Li2CdTiO4 (I-4)

Li2CdTiO4 was built from Na2CdTiO4 (I-4) by replacing Na by Li.

How was it computed?
We optimised the atoms and lattice with plane-wave r2SCAN in our DFT code, keeping the symmetry. We then ran the hybrid HSE06 (VASP) and PBEsol+U (VASP; U = 4.2 eV on Ti d) on the result. For comparison we relaxed it with PBEsol (our DFT code).

Computing times, on virtual CPUs of a shared AMD EPYC server
Method | k-points | One run
r2SCAN (our DFT code) | 7×7×7 | 38 s on 1 CPU
PBEsol (our DFT code) | 7×7×7 | 26 s on 1 CPU
PBEsol+U (VASP) | 7×7×7 | not given
MS-PBEl (VASP) | 7×7×7 | not given
r2SCAN+D3(BJ) (our DFT code) | 7×7×7 | 38 s on 1 CPU
HSE06 (VASP) | 4×4×4 | not given
DD-r2SCANH (VASP) | 4×4×4 | not given
RPA@r2SCAN (VASP) | n/a | not given
HSE06+BSE (VASP) | 6×6×6 | not given
One run is the wall time to compute the 8-atom cell from scratch, at fixed geometry with those k-points, plus any analysis of its bands, orbitals and charges, which differs between methods. One run of DD-r2SCANH (VASP) leaves out the run for its permittivity. The time of a method with +BSE in its name includes its semilocal bands and screening, but not the run whose gap it borrows. The RPA's time for a cell covers about twenty starts of its program, on the primitive cell and several k-meshes, which count as one run.

Where are the atoms?
The crystal is tetragonal, I-4 (No. 82), with a = 4.581 Å, c = 9.291 Å. Its sites are O 8g (0.250, 0.287, 0.361); Li 2a (0, 0, 0), 2d (1/2, 0, 1/4); Ti 2c (0, 1/2, 1/4); Cd 2b (0, 0, 1/2). Li has 4 O at 1.98 to 2.03 Å; Ti has 4 O at 1.83 Å; Cd has 4 O at 2.17 Å.

What is known of its stability?
At 0 K, r2SCAN finds no imaginary vibration at the zone centre. The RPA's numerical error is about 5 meV per atom in a crystal with a clear gap and 15 in one without, or at times three times that, so it doesn't resolve smaller differences. In RPA@r2SCAN (VASP), at the r2SCAN geometry, this crystal's formation energy from the elements is −2.350 eV/atom.

What does the calculation predict?
Property | Method and value
Band gap (eV) | r2SCAN gives 3.61, HSE06 gives 4.67, PBEsol gives 3.06, PBEsol+U gives 2.99
Formation energy (eV/atom) | r2SCAN gives −2.395, PBEsol gives −2.234
Volume per atom (Å³) | r2SCAN gives 12.19, PBEsol gives 12.10
Mean static permittivity | r2SCAN gives 8.0, PBEsol gives 8.4
Bulk modulus (GPa) | PBEsol gives 75
Harmonic-mean electron mass (m_e) | r2SCAN gives 0.656, PBEsol gives 0.645
Harmonic-mean hole mass (m_e) | r2SCAN gives 2.55, PBEsol gives 2.58
Mean electronic permittivity | r2SCAN gives 3.53, PBEsol gives 3.81, PBEsol+U gives 3.75

In r2SCAN the gap is indirect; the valence edge is mainly O p. The hybrid DD-r2SCANH in the program VASP disagrees on the band gap, giving 5.98 eV. Excitons were added by the Bethe-Salpeter equation (HSE06+BSE, in VASP), on PBEsol bands moved rigidly to the gap of HSE06. In tests, such excitons' binding energies lay up to 35% above those of published calculations. The ions are held still. In a polar crystal their screening weakens the real binding, at times severalfold if it is well under 1 eV. The equation's k-mesh and limited bands can put its refractive index 5% off, or 10% near the absorption edge. HSE06's gap is often 1 to 3 eV too narrow in a wide-gap crystal, and about 1 eV in a thin film, which puts the excitons too low by as much, and an index up to 15% too high. In HSE06+BSE, the lowest direct exciton's binding energy is 0.61 eV, the lowest bright exciton's energy is 4.61 eV and the mean refractive index at 589 nm is 2.03. The binding energy counts from the smallest direct gap, and that exciton is bright.